LiAuAsCl (Pmmn)

LiAuAsCl was built from LiAgAsCl (Pmn21; itself made from LiCuS2 by substitution) by replacing Ag by Au.

How was it computed?
The geometry is from PBEsol (VASP, 520 eV cutoff) under symmetry constraints.

Computing times, on virtual CPUs of a shared Intel Xeon (Granite Rapids) server
Method | k-points | One run
PBEsol (VASP) | 8×5×8 | not given
r2SCAN+SOC (our DFT code) | 8×5×8 | 8.6 min on 2 CPUs
One run is the wall time to compute the 8-atom cell from scratch, at fixed geometry with those k-points, plus any analysis of its bands, orbitals and charges, which differs between methods.

The relaxed crystal lies within 0.1 Å of the higher symmetry P4/nmm. In a test of crystals so near a higher symmetry, about one in twenty had stopped over 1 meV per atom short of its minimum. Relaxed with PBEsol (GPAW) in place of PBEsol (VASP), this cell has proportions that differ by 4%, so its geometry is uncertain. The density of states is a broadened average over interpolated bands, and can be 20% or more from the value at the Fermi level itself. The orbitals' densities at the program's own Fermi level add up to more than the PBEsol density of states. Two such values in three are over 10% too low, and some by half. A review of the runs doubts the density of states, as the k-mesh, or the interpolation on it, may be too coarse.

Where are the atoms?
{"space_group": "Pmmn (No. 59, origin choice 1)", "abc_angstrom": [4.757, 4.758, 6.941], "angles": [90, 90, 90], "sites": [["Li", "2b", 0.5, 0, 0.4985], ["Cl", "2a", 0, 0, 0.4442], ["As", "2b", 0.5, 0, 0.0002], ["Au", "2a", 0, 0, 0.8679]]}

What does the calculation predict?
Formation energy (eV/atom): PBEsol gives −0.712
Volume per atom (Å³): PBEsol gives 19.64
Density of states at E_F (states/eV per atom): PBEsol gives 0.16

It has no band gap in PBEsol, and the states at the Fermi level are mainly As p and Au d. With 10×7×10 k-points in place of 8×5×8, PBEsol gives a density of states at E_F of 0.20 states/eV per atom. The machine-learned potential MACE-MPA-0 has no result, as it relaxes the parent to another structure.